Relaxed structures: LaNbO4

In LaNbO4, one La atom in 4 was replaced by Ca or Sr. All runs used one cell of 24 atoms, in which the atoms and the lattice relaxed.

Ca substituting for La in LaNbO4 (I41/a), 1 in 4, spin-polarized, relaxed in r2SCAN (VASP):
24
Lattice="-2.69 2.6906 5.7566 2.69 -2.6906 5.7566 5.3842 5.3853 0" pbc="T T T"
Ca 0 0 0.002
O 1.383 0.856 1.868
O 4.001 4.529 1.868
Nb 2.682 -0.002 2.878
La -0.026 2.661 2.875
La 5.41 2.725 2.875
Nb 2.702 5.387 2.878
O 1.831 -1.297 3.901
O 3.574 1.314 3.878
O 1.81 4.071 3.878
O 3.554 6.683 3.901
O 0.889 1.298 4.744
O 4.495 4.087 4.744
Nb 0 0 5.762
La 2.692 2.693 5.759
O 1.289 -0.886 6.764
O 4.078 0.881 6.769
O 1.306 4.504 6.769
O 4.095 6.272 6.764
O 1.304 1.805 7.625
O 4.08 3.58 7.625
O 1.814 1.395 10.506
O 3.57 3.991 10.506
Nb 2.692 2.693 11.508

Ca substituting for La in LaNbO4 (I41/a), 1 in 4, spin-polarized, relaxed in PBE (VASP) (doubtful: it relaxed to a cell whose proportions differ from the given one's by over 8%):
24
Lattice="-2.705 2.7064 5.8055 2.705 -2.7064 5.8055 5.4146 5.4174 0" pbc="T T T"
Ca 0 0 0.001
O 1.389 0.867 1.898
O 4.026 4.551 1.898
Nb 2.7 0.003 2.904
Nb 2.714 5.414 2.904
O 1.837 -1.303 3.917
O 3.589 1.335 3.902
O 1.826 4.082 3.902
O 3.577 6.721 3.917
O 0.887 1.319 4.797
O 4.527 4.098 4.797
Nb 0 0 5.808
La 2.707 2.709 5.808
O 1.302 -0.882 6.811
O 4.094 0.886 6.814
O 1.321 4.532 6.814
O 4.113 6.299 6.811
O 1.32 1.824 7.702
O 4.094 3.593 7.702
La 2.677 -0.028 8.707
La 2.738 5.445 8.707
O 1.827 1.403 10.602
O 3.587 4.014 10.602
Nb 2.707 2.709 11.606

Sr substituting for La in LaNbO4 (I41/a), 1 in 4, spin-polarized, relaxed in r2SCAN (VASP):
24
Lattice="-2.7036 2.7095 5.8109 2.7036 -2.7095 5.8109 5.4197 5.4314 0" pbc="T T T"
Nb 2.71 2.716 0.003
O 1.443 0.917 1.904
O 3.976 4.515 1.904
Nb 2.717 0.023 2.911
Nb 2.703 5.409 2.911
O 1.8 -1.254 3.9
O 3.586 1.351 3.915
O 1.834 4.081 3.915
O 3.62 6.686 3.9
O 0.878 1.341 4.812
O 4.542 4.091 4.812
Nb 0 0 5.797
La 2.71 2.716 5.819
O 1.269 -0.844 6.849
O 4.081 0.879 6.81
O 1.339 4.552 6.81
O 4.151 6.276 6.849
O 1.335 1.851 7.723
O 4.085 3.58 7.723
La 2.687 -0.016 8.714
La 2.733 5.447 8.714
O 1.858 1.445 10.574
O 3.562 3.986 10.574
Sr 0 0 11.621
